Relaxed structures: CaCO3

In CaCO3, every C atom was replaced by Si or Ge. Each began in the structure of CaCO3, and the atoms and the lattice relaxed within its symmetry.

CaCO3 (R-3c), relaxed in rSCAN (VASP):
{"group": "R-3c", "cell": {"a": 5.003, "c": 16.861}, "sites": [["C", "6a", 0, 0, 0.25], ["Ca", "6b", 0, 0, 0], ["O", "18e", 0, 0.2576, 0.25]]}

CaSiO3 (R-3c), relaxed in r2SCAN (VASP):
{"group": "R-3c", "cell": {"a": 5.412, "c": 16.338}, "sites": [["Ca", "6b", 0, 0, 0], ["O", "18e", 0, 0.291, 0.75], ["Si", "6a", 0, 0, 0.25]]}

CaSiO3 (R-3c), relaxed in rSCAN (VASP):
{"group": "R-3c", "cell": {"a": 5.392, "c": 16.263}, "sites": [["Ca", "6b", 0, 0, 0], ["O", "18e", 0, 0.2916, 0.75], ["Si", "6a", 0, 0, 0.25]]}

CaGeO3 (R-3c), relaxed in r2SCAN (VASP):
{"group": "R-3c", "cell": {"a": 5.555, "c": 16.191}, "sites": [["Ca", "6b", 0, 0, 0], ["Ge", "6a", 0, 0, 0.25], ["O", "18e", 0, 0.3067, 0.25]]}

CaGeO3 (R-3c), relaxed in rSCAN (VASP):
{"group": "R-3c", "cell": {"a": 5.556, "c": 16.085}, "sites": [["Ca", "6b", 0, 0, 0], ["Ge", "6a", 0, 0, 0.25], ["O", "18e", 0, 0.3092, 0.75]]}

CaSiO3 (R-3c), held on the lattice of CaCO3, relaxed in r2SCAN (VASP):
{"group": "R-3c", "cell": {"a": 5.021, "c": 16.96}, "sites": [["Ca", "6b", 0, 0, 0], ["O", "18e", 0, 0.3093, 0.25], ["Si", "6a", 0, 0, 0.25]]}

CaSiO3 (R-3c), held on the lattice of CaCO3, relaxed in rSCAN (VASP):
{"group": "R-3c", "cell": {"a": 5.003, "c": 16.861}, "sites": [["Ca", "6b", 0, 0, 0], ["O", "18e", 0, 0.3098, 0.75], ["Si", "6a", 0, 0, 0.25]]}
